Relaxed structures: WTaAg2

Hydrostatic pressure was applied to WTaAg2. The atoms and the lattice relaxed at each pressure.

WTaAg2 (Imm2), unstable to distortion according to a learned potential, relaxed in PBEsol:
{"group": "Imm2", "cell": {"a": 3.039, "b": 4.869, "c": 9.167}, "sites": [["Ag", "2a", 0, 0, 0.4988], ["Ag", "2b", 0, 0.5, 0.2493], ["Ta", "2a", 0, 0, 0.0117], ["W", "2b", 0, 0.5, 0.7403]]}

WTaAg2 (Imm2), at 3 GPa, relaxed in PBEsol:
{"group": "Imm2", "cell": {"a": 3.019, "b": 4.84, "c": 9.124}, "sites": [["Ag", "2a", 0, 0, 0.4992], ["Ag", "2b", 0, 0.5, 0.2491], ["Ta", "2a", 0, 0, 0.0103], ["W", "2b", 0, 0.5, 0.7413]]}

WTaAg2 (Imm2), at 6 GPa, relaxed in PBEsol:
{"group": "Imm2", "cell": {"a": 2.996, "b": 4.815, "c": 9.093}, "sites": [["Ag", "2a", 0, 0, 0.4997], ["Ag", "2b", 0, 0.5, 0.2489], ["Ta", "2a", 0, 0, 0.0091], ["W", "2b", 0, 0.5, 0.7423]]}

WTaAg2 (Imm2), at 12 GPa, relaxed in PBEsol (doubtful: the cells may differ in a second way, such as a distortion that only some of them made, so their differences needn't come from the stated change):
{"group": "Imm2", "cell": {"a": 2.684, "b": 4.928, "c": 9.606}, "sites": [["Ag", "2a", 0, 0, 0.5012], ["Ag", "2b", 0, 0.5, 0.2461], ["Ta", "2a", 0, 0, 0.0013], ["W", "2b", 0, 0.5, 0.7513]]}
